Triclinic InGa3PSb3 from first principles

The starting structure is that of GaSb (F-43m), with 1/4 of the Sb replaced by P and 1/4 of the Ga replaced by In in one ordered arrangement.

The geometry is from r2SCAN (our DFT code, 500 eV cutoff). Values from PBEsol (our DFT code) and the machine-learned potential PET-OMAD-S follow a separate relaxation.

Computing times, on virtual CPUs of a shared Intel Xeon server
Method | k-points | One run
r2SCAN (our DFT code) | 9×9×5 | 2.6 min on 8 CPUs
r2SCAN (VASP) | 9×9×5 | not given
PBEsol (our DFT code) | 9×9×5 | 2.7 min on 6 CPUs
SCAN+rVV10 (VASP) | 9×9×5 | not given
r2SCAN+SOC (our DFT code) | 9×9×5 | 9 min on 8 CPUs
HSE06 (VASP) | 8×8×6 | not given
PET-OMAD-S | n/a | under 1 s on 1 CPU
One run is the wall time to compute the 8-atom cell from scratch, at fixed geometry with those k-points, plus any analysis of its bands, orbitals and charges, which differs between methods. HSE06 (VASP) takes its exact exchange from every second k-point along each axis.

To within 0.02 Å, the relaxed crystal has the higher symmetry Cm. In a test of crystals so near a higher symmetry, about one in twenty had stopped over 1 meV per atom short of its minimum. The formation energy's elemental references include orthorhombic P. The hardness isn't simulated, but is estimated as 0.151 times the shear modulus, by Teter's empirical rule. In tests on known covalent crystals, that was typically within 20% of the measured hardness, and at times 50% off. It leaves out the hardening of real samples by alloying, dopants and other defects. The density of states is a broadened average over interpolated bands, and can be 20% or more from the value at the Fermi level itself.

The crystal is triclinic (P1). Its primitive cell in POSCAR format:
InGa3PSb3
1.0
-7.1541 -2.1426 -0.0066
-7.1541 2.1428 -0.0066
1.294 0 -7.3183
P Ga In Sb
1 3 1 3
Direct
0.552 0.5518 0.1841
0.0037 0.0035 0.0175
0.5061 0.5058 0.4829
0.2545 0.2554 0.7503
0.7333 0.733 0.2471
0.0669 0.0666 0.6881
0.8155 0.8163 0.9357
0.318 0.3177 0.4443

Property | r2SCAN | PBEsol | PET-OMAD-S
Formation energy (eV/atom) | −0.227 | −0.109 | −0.115
Volume per atom (Å³) | 28.05 | 27.70 | 27.63
Bulk modulus (GPa) | n/a | 53 | 51
Vickers hardness estimate (GPa) | n/a | 4.4 | 3.7
Density of states at E_F (states/eV per atom) | 0.02 | 0.05 | n/a

It has no band gap in r2SCAN. It has none in HSE06 either.

At 0 K, PBEsol finds no imaginary vibration at the zone centre.